Relaxed structures: Zn2SSe

In Zn2SSe, one Zn atom in 16 (next to 4 S) was replaced by Al, Cd or In. All runs used one cell of 32 atoms, in which the atoms and the lattice relaxed.

Zn2SSe (P-4m2), relaxed in r2SCAN (VASP):
{"group": "P-4m2", "cell": {"a": 3.911, "c": 11.033}, "sites": [["S", "2g", 0, 0.5, 0.8817], ["Se", "2g", 0, 0.5, 0.3684], ["Zn", "1a", 0, 0, 0], ["Zn", "1d", 0, 0, 0.5], ["Zn", "2f", 0.5, 0.5, 0.2366]]}

Al substituting for Zn (next to 4 S) in Zn2SSe (P-4m2), 1 in 16, relaxed in r2SCAN (VASP):
{"group": "I-4m2", "cell": {"a": 7.874, "c": 22.084}, "sites": [["Al", "2a", 0, 0, 0], ["S", "8i", 0, 0.2426, 0.9423], ["S", "8i", 0, 0.2501, 0.4411], ["Se", "8i", 0, 0.2486, 0.1851], ["Se", "8i", 0, 0.2524, 0.6828], ["Zn", "2b", 0, 0, 0.5], ["Zn", "2c", 0, 0.5, 0.25], ["Zn", "2d", 0, 0.5, 0.75], ["Zn", "4e", 0, 0, 0.2519], ["Zn", "4f", 0, 0.5, 0.0013], ["Zn", "16j", 0.2466, 0.2529, 0.3812]]}

Al substituting for Zn (next to 4 S) in Zn2SSe (P-4m2), 1 in 16, relaxed in PBE (VASP):
{"group": "I-4m2", "cell": {"a": 7.962, "c": 22.39}, "sites": [["Al", "2a", 0, 0, 0], ["S", "8i", 0, 0.2422, 0.9425], ["S", "8i", 0, 0.2496, 0.4411], ["Se", "8i", 0, 0.2485, 0.1851], ["Se", "8i", 0, 0.2524, 0.6827], ["Zn", "2b", 0, 0, 0.5], ["Zn", "2c", 0, 0.5, 0.25], ["Zn", "2d", 0, 0.5, 0.75], ["Zn", "4e", 0, 0, 0.2521], ["Zn", "4f", 0, 0.5, 0.002], ["Zn", "16j", 0.2464, 0.2529, 0.3811]]}

Cd substituting for Zn (next to 4 S) in Zn2SSe (P-4m2), 1 in 16, relaxed in r2SCAN (VASP):
{"group": "I-4m2", "cell": {"a": 7.867, "c": 22.171}, "sites": [["Cd", "2a", 0, 0, 0], ["S", "8i", 0, 0.2496, 0.4409], ["S", "8i", 0, 0.2646, 0.9361], ["Se", "8i", 0, 0.2464, 0.6865], ["Se", "8i", 0, 0.2523, 0.1833], ["Zn", "2b", 0, 0, 0.5], ["Zn", "2c", 0, 0.5, 0.25], ["Zn", "2d", 0, 0.5, 0.75], ["Zn", "4e", 0, 0, 0.247], ["Zn", "4f", 0, 0.5, 0.0001], ["Zn", "16j", 0.2462, 0.2463, 0.6198]]}

Cd substituting for Zn (next to 4 S) in Zn2SSe (P-4m2), 1 in 16, relaxed in PBE (VASP):
{"group": "I-4m2", "cell": {"a": 7.956, "c": 22.438}, "sites": [["Cd", "2a", 0, 0, 0], ["S", "8i", 0, 0.2497, 0.441], ["S", "8i", 0, 0.2639, 0.9363], ["Se", "8i", 0, 0.2467, 0.6863], ["Se", "8i", 0, 0.2521, 0.1834], ["Zn", "2b", 0, 0, 0.5], ["Zn", "2c", 0, 0.5, 0.25], ["Zn", "2d", 0, 0.5, 0.75], ["Zn", "4e", 0, 0, 0.2473], ["Zn", "4f", 0, 0.5, 0.5002], ["Zn", "16j", 0.2464, 0.2464, 0.3804]]}

In substituting for Zn (next to 4 S) in Zn2SSe (P-4m2), 1 in 16, relaxed in r2SCAN (VASP):
{"group": "I-4m2", "cell": {"a": 7.899, "c": 22.257}, "sites": [["In", "2a", 0, 0, 0], ["S", "8i", 0, 0.249, 0.4408], ["S", "8i", 0, 0.2728, 0.9337], ["Se", "8i", 0, 0.2446, 0.6878], ["Se", "8i", 0, 0.2534, 0.1829], ["Zn", "2b", 0, 0, 0.5], ["Zn", "2c", 0, 0.5, 0.25], ["Zn", "2d", 0, 0.5, 0.75], ["Zn", "4e", 0, 0, 0.2457], ["Zn", "4f", 0, 0.5, 0.0007], ["Zn", "16j", 0.244, 0.2445, 0.3792]]}

In substituting for Zn (next to 4 S) in Zn2SSe (P-4m2), 1 in 16, relaxed in PBE (VASP):
{"group": "I-4m2", "cell": {"a": 7.991, "c": 22.527}, "sites": [["In", "2a", 0, 0, 0], ["S", "8i", 0, 0.249, 0.4409], ["S", "8i", 0, 0.2713, 0.9343], ["Se", "8i", 0, 0.245, 0.6876], ["Se", "8i", 0, 0.2533, 0.1829], ["Zn", "2b", 0, 0, 0.5], ["Zn", "2c", 0, 0.5, 0.25], ["Zn", "2d", 0, 0.5, 0.75], ["Zn", "4e", 0, 0, 0.2458], ["Zn", "4f", 0, 0.5, 0.0006], ["Zn", "16j", 0.2442, 0.2445, 0.3794]]}
